Relaxed structures: NiPdGe2

Biaxial strain was applied to NiPdGe2 in the (001) plane. Positive strain is tensile. Indices refer to the conventional cell of the ordered crystal (Pmn21). The atoms and the rest of the lattice relaxed, so that the only stress is the imposed one.

NiPdGe2 (Pmn21), relaxed in LDA (SIESTA):
{"group": "Pmn2_1", "cell": {"a": 3.479, "b": 5.532, "c": 5.928}, "sites": [["Ge", "2a", 0, 0.443, 0.0849], ["Ge", "2a", 0, 0.9258, 0.4117], ["Ni", "2a", 0, 0.2536, 0.6898], ["Pd", "2a", 0, 0.7616, 0.8137]]}

NiPdGe2 (Pmn21), -1.5% biaxial strain in the (001) plane, relaxed in r2SCAN (VASP):
{"group": "Pmn2_1", "cell": {"a": 3.467, "b": 5.474, "c": 6.157}, "sites": [["Ge", "2a", 0, 0.4453, 0.0801], ["Ge", "2a", 0, 0.9252, 0.4179], ["Ni", "2a", 0, 0.2517, 0.6931], ["Pd", "2a", 0, 0.7588, 0.8089]]}

NiPdGe2 (Pmn21), -1.5% biaxial strain in the (001) plane, relaxed in PBEsol (VASP):
{"group": "Pmn2_1", "cell": {"a": 3.461, "b": 5.456, "c": 6.09}, "sites": [["Ge", "2a", 0, 0.4441, 0.0825], ["Ge", "2a", 0, 0.9238, 0.4159], ["Ni", "2a", 0, 0.2529, 0.69], ["Pd", "2a", 0, 0.7605, 0.8116]]}

NiPdGe2 (Pmn21), -1.5% biaxial strain in the (001) plane, relaxed in LDA (SIESTA):
{"group": "Pmn2_1", "cell": {"a": 3.426, "b": 5.449, "c": 6.041}, "sites": [["Ge", "2a", 0, 0.4444, 0.0826], ["Ge", "2a", 0, 0.9241, 0.4156], ["Ni", "2a", 0, 0.2532, 0.6897], ["Pd", "2a", 0, 0.7611, 0.8121]]}

NiPdGe2 (Pmn21), -3% biaxial strain in the (001) plane, relaxed in r2SCAN (VASP):
{"group": "Pmn2_1", "cell": {"a": 3.414, "b": 5.391, "c": 6.271}, "sites": [["Ge", "2a", 0, 0.4475, 0.0783], ["Ge", "2a", 0, 0.924, 0.4214], ["Ni", "2a", 0, 0.2513, 0.6931], ["Pd", "2a", 0, 0.7583, 0.8072]]}

NiPdGe2 (Pmn21), -3% biaxial strain in the (001) plane, relaxed in PBEsol (VASP):
{"group": "Pmn2_1", "cell": {"a": 3.408, "b": 5.373, "c": 6.208}, "sites": [["Ge", "2a", 0, 0.4462, 0.0805], ["Ge", "2a", 0, 0.9225, 0.4195], ["Ni", "2a", 0, 0.2521, 0.6904], ["Pd", "2a", 0, 0.7599, 0.8096]]}

NiPdGe2 (Pmn21), -3% biaxial strain in the (001) plane, relaxed in LDA (SIESTA):
{"group": "Pmn2_1", "cell": {"a": 3.374, "b": 5.366, "c": 6.165}, "sites": [["Ge", "2a", 0, 0.4466, 0.0806], ["Ge", "2a", 0, 0.9229, 0.4195], ["Ni", "2a", 0, 0.252, 0.6899], ["Pd", "2a", 0, 0.7599, 0.8101]]}

NiPdGe2 (Pmn21), -4.5% biaxial strain in the (001) plane, relaxed in r2SCAN (VASP):
{"group": "Pmn2_1", "cell": {"a": 3.361, "b": 5.307, "c": 6.42}, "sites": [["Ge", "2a", 0, 0.4513, 0.0759], ["Ge", "2a", 0, 0.924, 0.4253], ["Ni", "2a", 0, 0.2504, 0.6948], ["Pd", "2a", 0, 0.7572, 0.804]]}

NiPdGe2 (Pmn21), -4.5% biaxial strain in the (001) plane, relaxed in PBEsol (VASP):
{"group": "Pmn2_1", "cell": {"a": 3.356, "b": 5.289, "c": 6.35}, "sites": [["Ge", "2a", 0, 0.4494, 0.0785], ["Ge", "2a", 0, 0.9217, 0.4233], ["Ni", "2a", 0, 0.2504, 0.6911], ["Pd", "2a", 0, 0.7584, 0.8071]]}

NiPdGe2 (Pmn21), -4.5% biaxial strain in the (001) plane, relaxed in LDA (SIESTA):
{"group": "Pmn2_1", "cell": {"a": 3.322, "b": 5.284, "c": 6.31}, "sites": [["Ge", "2a", 0, 0.4499, 0.0782], ["Ge", "2a", 0, 0.9224, 0.4234], ["Ni", "2a", 0, 0.2503, 0.6914], ["Pd", "2a", 0, 0.7585, 0.8071]]}

NiPdGe2 (Pmn21), -4.5% biaxial strain in the (001) plane, other dimensions held, relaxed in r2SCAN (VASP):
{"group": "Pmn2_1", "cell": {"a": 3.361, "b": 5.307, "c": 6.053}, "sites": [["Ge", "2a", 0, 0.441, 0.0789], ["Ge", "2a", 0, 0.9188, 0.4191], ["Ni", "2a", 0, 0.2547, 0.6895], ["Pd", "2a", 0, 0.762, 0.8125]]}

NiPdGe2 (Pmn21), -4.5% biaxial strain in the (001) plane, other dimensions held, relaxed in PBEsol (VASP):
{"group": "Pmn2_1", "cell": {"a": 3.356, "b": 5.289, "c": 5.982}, "sites": [["Ge", "2a", 0, 0.4395, 0.0809], ["Ge", "2a", 0, 0.9175, 0.4171], ["Ni", "2a", 0, 0.2558, 0.687], ["Pd", "2a", 0, 0.7635, 0.8149]]}

NiPdGe2 (Pmn21), -4.5% biaxial strain in the (001) plane, other dimensions held, relaxed in LDA (SIESTA):
{"group": "Pmn2_1", "cell": {"a": 3.322, "b": 5.284, "c": 5.928}, "sites": [["Ge", "2a", 0, 0.4395, 0.0808], ["Ge", "2a", 0, 0.9181, 0.417], ["Ni", "2a", 0, 0.2562, 0.6869], ["Pd", "2a", 0, 0.7639, 0.8153]]}
